Crystal record: Sr4MgV3O12 (P1)

The starting structure is that of Ba4MgBi3O12 (Im-3m), with Bi replaced by V, and Ba replaced by Sr.

Method
VASP relaxed the atoms and the lattice in PBE+U, with PBE PAW potentials (O, Mg, V_pv, Sr_sv), a 520 eV cutoff, Gaussian smearing of 0.05 eV, U = 3.25 eV on V d and 4×4×4 k-points along the computed cell's own vectors. r2SCAN was run once at that geometry, with no U, from the same starting spins. The spins are collinear and spin–orbit coupling is left out, so no moment has an orbital part. An atom's moment is the part within a sphere round it, so the atoms' moments needn't add up to the cell's. In a test, such moments on V to Ni lay typically 0.2 to 0.4 μB from measured ordered moments. In a test, a search of spin orders like the one below ended with antiparallel spins for three in four known antiferromagnets, and with parallel ones for seven in eight ferromagnets.

Computing times, on virtual CPUs of a shared server
Method | k-points | Work | Runs | Total CPU time
PBE+U (VASP) | 4×4×4 | 1 cell of 20 atoms, relaxed | 22 | 8.8 h
r2SCAN (VASP) | 4×4×4 | 1 cell of 20 atoms, fixed geometry | 1 | 80 min
A total includes any relaxation, mostly from another method's geometry, and further runs for band edges, spin states, other properties or references, whose cells and meshes can differ.

The relaxed crystal lies within 0.1 Å of the higher symmetry Cm. In a test of crystals so near a higher symmetry, about one in twenty had stopped over 1 meV per atom short of its minimum. The PBE+U formation energy is against the pure elements, each relaxed by the same method but with no U on V. It includes the fitted corrections of Wang et al. (2021) that the Materials Project uses: −0.687 eV for each O and −1.700 eV for each V. In a test on known compounds, such values lay typically 0.05 eV per atom from measured enthalpies, and over 0.18 in one case of ten. It doesn't show whether the crystal is stable against other compounds.

Results
Net spin moment of the 20-atom cell: PBE+U gives 1.00 μB, r2SCAN gives 1.00 μB
Formation energy: PBE+U gives −2.946 eV/atom
Volume: PBE+U gives 12.18 Å³ per atom

In PBE+U the state given has parallel spins, and a gap at the computed k-points. Its spins started with sizes of 3 μB on V. The crystal was first relaxed from a start with parallel spins, and one other pattern of signs was then tried at that geometry. That lay 21 meV per atom of V below the first state, so it was relaxed in its turn and was taken further. The first had parallel spins, with a net moment of 1.00 μB for this cell. An order that wasn't tried may lie lower. While the symmetry was kept, the lowest of these states had partly filled d levels and no gap. So it was relaxed again with no symmetry, which lets the d orbitals fill otherwise. That lowered it by 25 meV per atom, and gave the structure and values here. The orders weren't compared again. Any distortions of under 0.02 Å were then averaged out. The crystal started in the space group Im-3m and ended in P1. That change may belong to this one state at 0 K, and need not be seen in a sample.

Structure
The crystal is triclinic (P1). Its 20-atom cell in extended XYZ format, in Å:
20
Lattice="-3.9193 3.9205 3.9648 3.9178 -3.9193 3.962 3.9206 3.9205 -3.9635" pbc="T T T"
O 0.066 -0.06 5.783
O 3.922 1.887 -0.1
O 3.921 -1.852 3.827
O 2.026 -0.006 3.849
O -0.08 3.847 1.908
O 0.003 2.018 3.988
O 1.846 3.91 3.815
O -1.843 3.914 3.957
O 3.86 3.963 -1.888
O 4 0.06 1.906
O 1.897 3.91 0.037
O 3.921 1.839 3.944
Mg 3.917 3.917 3.947
V -0.011 3.903 0.148
V 3.922 3.913 -0.016
V 3.932 0.003 0.147
Sr 5.88 1.954 -1.938
Sr 1.96 5.875 -1.888
Sr 1.962 1.953 2.041
Sr 1.961 1.951 -1.918

Spin moments in μB, in the same order of atoms:
PBE+U: −0.04 0.00 0.01 0.00 0.00 0.00 0.01 0.01 −0.04 0.00 0.00 0.01 0.00 0.02 0.97 0.02 0.00 0.00 0.00 0.00
r2SCAN: −0.05 0.00 0.01 0.00 0.00 0.00 0.01 0.01 −0.04 0.00 0.00 0.01 0.00 0.06 0.88 0.06 0.00 0.00 0.00 0.00